Crystal record: Ti5Ru4Ga (P4/mmm)

The starting structure is a calculated one from the Alexandria database (agm006110702).

We optimised the atoms and lattice with plane-wave r2SCAN in our DFT code, keeping the symmetry. We then ran the hybrid HSE06 (our DFT code) on the result. For comparison we relaxed it with PBEsol (our DFT code) and the machine-learned potential PET-OMat-S.

Computing times, on virtual CPUs of a shared AMD EPYC server
Method | k-points | One run
r2SCAN (our DFT code) | 10×10×2 | 51 s on 1 CPU
r2SCAN (VASP) | 10×10×2 | not given
PBEsol (our DFT code) | 10×10×2 | 36 s on 1 CPU
mBEEF (VASP) | 10×10×2 | not given
r2SCAN+SOC (our DFT code) | 10×10×2 | 47 s on 2 CPUs
HSE06 (our DFT code) | 10×10×2 | 35 s on 6 CPUs
PET-OMat-S | n/a | under 1 s on 1 CPU
One run is the wall time to compute the 10-atom cell from scratch, at fixed geometry with those k-points, plus any analysis of its bands, orbitals and charges, which differs between methods.

HSE06 tends to make a metal's bands too wide and its moments too large, so a GGA is often nearer to measurement. The density of states is a broadened average over interpolated bands, and can be 20% or more from the value at the Fermi level itself.

The crystal is tetragonal (P4/mmm). Its primitive cell in fractional coordinates:
a, b, c = 3.084, 3.084, 15.364 Å; α, β, γ = 90°, 90°, 90°
Ti 0 0 0
Ti 0 0 0.1978
Ti 0 0 0.8022
Ti 0 0 0.3937
Ti 0 0 0.6063
Ga 0.5 0.5 0.5
Ru 0.5 0.5 0.0993
Ru 0.5 0.5 0.9007
Ru 0.5 0.5 0.2984
Ru 0.5 0.5 0.7016

At 0 K, PBEsol finds no imaginary vibration at the zone centre.

Property | Method and value
Formation energy (eV/atom) | r2SCAN gives −0.751, PBEsol gives −0.683, PET-OMat-S gives −0.663
Volume per atom (Å³) | r2SCAN gives 14.61, PBEsol gives 14.33, PET-OMat-S gives 14.85
Bulk modulus (GPa) | PBEsol gives 204, PET-OMat-S gives 179
Density of states at E_F (states/eV per atom) | r2SCAN gives 0.46, HSE06 gives 0.34, PBEsol gives 0.48
Shear modulus (GPa) | PBEsol gives 98, PET-OMat-S gives 86
Debye temperature from elasticity (K) | PBEsol gives 471, PET-OMat-S gives 445
Highest phonon at Γ (cm⁻¹) | PBEsol gives 360, PET-OMat-S gives 345

It has no band gap in r2SCAN, and the states at the Fermi level are mainly Ti d. It has none in HSE06 either. With 13×13×3 k-points in place of 10×10×2, r2SCAN gives a density of states at E_F of 0.42 states/eV per atom.